Relaxed structures: Ga3NO3

In Ga3NO3, every Ga atom was replaced by Al or In. Each began in the structure of Ga3NO3, and the atoms and the lattice relaxed within its symmetry.

In3NO3 (R-3m), relaxed in PBE (Quantum ESPRESSO):
{"group": "R-3m", "cell": {"a": 6.503, "c": 16.201}, "sites": [["In", "3b", 0, 0, 0.5], ["In", "6c", 0, 0, 0.1365], ["In", "9e", 0, 0.5, 0], ["N", "6c", 0, 0, 0.2676], ["O", "18h", 0.017, 0.5085, 0.2478]]}

Al3NO3 (R-3m), held on the lattice of Ga3NO3, relaxed in PBE (Quantum ESPRESSO):
{"group": "R-3m", "cell": {"a": 5.921, "c": 14.76}, "sites": [["Al", "3b", 0, 0, 0.5], ["Al", "6c", 0, 0, 0.1354], ["Al", "9e", 0, 0.5, 0], ["N", "6c", 0, 0, 0.2656], ["O", "18h", 0.0175, 0.5087, 0.2476]]}
